Relaxed structures: Mg6PtGa2

In Mg6PtGa2, every Pt atom was replaced by Cu or Ag. Each began in the structure of Mg6PtGa2, and the atoms and the lattice relaxed within its symmetry.

Mg6PtGa2 (P-62m), relaxed in PBEsol (our DFT code) (doubtful: the k-mesh, or the interpolation on it, may be too coarse):
{"group": "P-62m", "cell": {"a": 7.776, "c": 3.254}, "sites": [["Ga", "2d", "1/3", "2/3", 0.5], ["Mg", "3f", 0, 0.3731, 0], ["Mg", "3g", 0, 0.7297, 0.5], ["Pt", "1a", 0, 0, 0]]}

Mg6PtGa2 (P-62m), relaxed in MS-B86bl (VASP) (doubtful: the k-mesh, or the interpolation on it, may be too coarse):
{"group": "P-62m", "cell": {"a": 7.865, "c": 3.297}, "sites": [["Ga", "2d", "1/3", "2/3", 0.5], ["Mg", "3f", 0, 0.374, 0], ["Mg", "3g", 0, 0.7325, 0.5], ["Pt", "1a", 0, 0, 0]]}

Mg6CuGa2 (P-62m), relaxed in MS-B86bl (VASP) (doubtful: the k-mesh, or the interpolation on it, may be too coarse):
{"group": "P-62m", "cell": {"a": 7.92, "c": 3.229}, "sites": [["Cu", "1a", 0, 0, 0], ["Ga", "2d", "1/3", "2/3", 0.5], ["Mg", "3f", 0, 0.3796, 0], ["Mg", "3g", 0, 0.7313, 0.5]]}

Mg6AgGa2 (P-62m), relaxed in PBEsol (our DFT code) (doubtful: the k-mesh, or the interpolation on it, may be too coarse):
{"group": "P-62m", "cell": {"a": 7.932, "c": 3.214}, "sites": [["Ag", "1a", 0, 0, 0], ["Ga", "2d", "1/3", "2/3", 0.5], ["Mg", "3f", 0, 0.3759, 0], ["Mg", "3g", 0, 0.7155, 0.5]]}

Mg6AgGa2 (P-62m), relaxed in MS-B86bl (VASP) (doubtful: the k-mesh, or the interpolation on it, may be too coarse):
{"group": "P-62m", "cell": {"a": 8.026, "c": 3.249}, "sites": [["Ag", "1a", 0, 0, 0], ["Ga", "2d", "1/3", "2/3", 0.5], ["Mg", "3f", 0, 0.3769, 0], ["Mg", "3g", 0, 0.7168, 0.5]]}
